Crystal record: HfVO4 (I41md)

HfVO4 was derived from TiO2 (P42/mnm) by replacing 50% of the Ti by Hf in an ordered pattern, then replacing Ti by V.

The geometry is from PBE (Quantum ESPRESSO, 60 Ry cutoff) under symmetry constraints. Single-point runs followed with r2SCAN (VASP). Values from the machine-learned potential SevenNet-l3i5 follow a separate relaxation.

Computing times, on virtual CPUs of a shared server
Method | k-points | One run
PBE (Quantum ESPRESSO) | 7×7×7 | 2.3 min on 16 CPUs
r2SCAN (VASP) | 7×7×7 | not given
SevenNet-l3i5 | n/a | 1.2 s on 1 CPU
One run is the wall time to compute the 12-atom cell from scratch, at fixed geometry with those k-points, plus any analysis of its bands, orbitals and charges, which differs between methods.

PBE often misses the gap of magnetic compounds like this one. The density of states is a broadened average over interpolated bands, and can be 20% or more from the value at the Fermi level itself. Bulk HfVO4 was computed with parallel spins. At its relaxed geometry under PBE, one antiparallel start ends about 140 meV per magnetic atom higher, and no other order was tried.

Property | Method and value
Formation energy (eV/atom) | PBE gives −2.857
Spin moment per atom (μB) | PBE gives 0.17, r2SCAN gives 0.17
Volume per atom (Å³) | PBE gives 11.38, SevenNet-l3i5 gives 11.56
Bulk modulus (GPa) | SevenNet-l3i5 gives 182
Density of states within 0.4 eV of E_F (states/eV per atom) | PBE gives 0.37, r2SCAN gives 0.25

It has no band gap in PBE, and the states at the Fermi level are mainly V d.

At 0 K, SevenNet-l3i5 finds no imaginary vibration at the zone centre.

The crystal is tetragonal, I41md (No. 109), with a = 6.677 Å, c = 6.126 Å. Its sites are O 8b (0.301, 0, 0.481), 8b (0.307, 0, 0.015); Hf 4a (0, 0, 0.004); V 4a (0, 0, 0.505).